Relaxed structures: Ir3Ag2Cu2

In Ir3Ag2Cu2, every Ir atom was replaced by Ru, Rh or Pt. Each began in the structure of Ir3Ag2Cu2, and the atoms and the lattice relaxed within its symmetry.

Ir3Ag2Cu2 (I4mm), relaxed in optB88-vdW (SIESTA):
{"group": "I4mm", "cell": {"a": 2.752, "c": 27.217}, "sites": [["Ag", "2a", 0, 0, 0.2829], ["Ag", "2a", 0, 0, 0.5683], ["Cu", "2a", 0, 0, 0.712], ["Cu", "2a", 0, 0, 0.9971], ["Ir", "2a", 0, 0, 0.1472], ["Ir", "2a", 0, 0, 0.4295], ["Ir", "2a", 0, 0, 0.863]]}

Ru3Ag2Cu2 (I4mm), relaxed in PBEsol (VASP):
{"group": "I4mm", "cell": {"a": 2.689, "c": 26.737}, "sites": [["Ag", "2a", 0, 0, 0.2841], ["Ag", "2a", 0, 0, 0.568], ["Cu", "2a", 0, 0, 0.7122], ["Cu", "2a", 0, 0, 0.9964], ["Ru", "2a", 0, 0, 0.1468], ["Ru", "2a", 0, 0, 0.4279], ["Ru", "2a", 0, 0, 0.8646]]}

Ru3Ag2Cu2 (I4mm), relaxed in optB88-vdW (SIESTA):
{"group": "I4mm", "cell": {"a": 2.738, "c": 27.068}, "sites": [["Ag", "2a", 0, 0, 0.2839], ["Ag", "2a", 0, 0, 0.5675], ["Cu", "2a", 0, 0, 0.7123], ["Cu", "2a", 0, 0, 0.9962], ["Ru", "2a", 0, 0, 0.147], ["Ru", "2a", 0, 0, 0.4281], ["Ru", "2a", 0, 0, 0.8649]]}

Rh3Ag2Cu2 (I4mm), relaxed in PBEsol (VASP):
{"group": "I4mm", "cell": {"a": 2.706, "c": 26.447}, "sites": [["Ag", "2a", 0, 0, 0.2833], ["Ag", "2a", 0, 0, 0.5686], ["Cu", "2a", 0, 0, 0.7118], ["Cu", "2a", 0, 0, 0.9969], ["Rh", "2a", 0, 0, 0.1468], ["Rh", "2a", 0, 0, 0.4296], ["Rh", "2a", 0, 0, 0.8629]]}

Rh3Ag2Cu2 (I4mm), relaxed in optB88-vdW (SIESTA):
{"group": "I4mm", "cell": {"a": 2.756, "c": 26.783}, "sites": [["Ag", "2a", 0, 0, 0.2831], ["Ag", "2a", 0, 0, 0.5683], ["Cu", "2a", 0, 0, 0.7117], ["Cu", "2a", 0, 0, 0.9969], ["Rh", "2a", 0, 0, 0.147], ["Rh", "2a", 0, 0, 0.43], ["Rh", "2a", 0, 0, 0.863]]}

Pt3Ag2Cu2 (I4mm), relaxed in PBEsol (VASP):
{"group": "I4mm", "cell": {"a": 2.768, "c": 26.288}, "sites": [["Ag", "2a", 0, 0, 0.2808], ["Ag", "2a", 0, 0, 0.5688], ["Cu", "2a", 0, 0, 0.7114], ["Cu", "2a", 0, 0, 0.9993], ["Pt", "2a", 0, 0, 0.1468], ["Pt", "2a", 0, 0, 0.4339], ["Pt", "2a", 0, 0, 0.859]]}

Pt3Ag2Cu2 (I4mm), relaxed in optB88-vdW (SIESTA):
{"group": "I4mm", "cell": {"a": 2.833, "c": 26.428}, "sites": [["Ag", "2a", 0, 0, 0.2804], ["Ag", "2a", 0, 0, 0.5686], ["Cu", "2a", 0, 0, 0.7111], ["Cu", "2a", 0, 0, 0.9994], ["Pt", "2a", 0, 0, 0.147], ["Pt", "2a", 0, 0, 0.4346], ["Pt", "2a", 0, 0, 0.859]]}
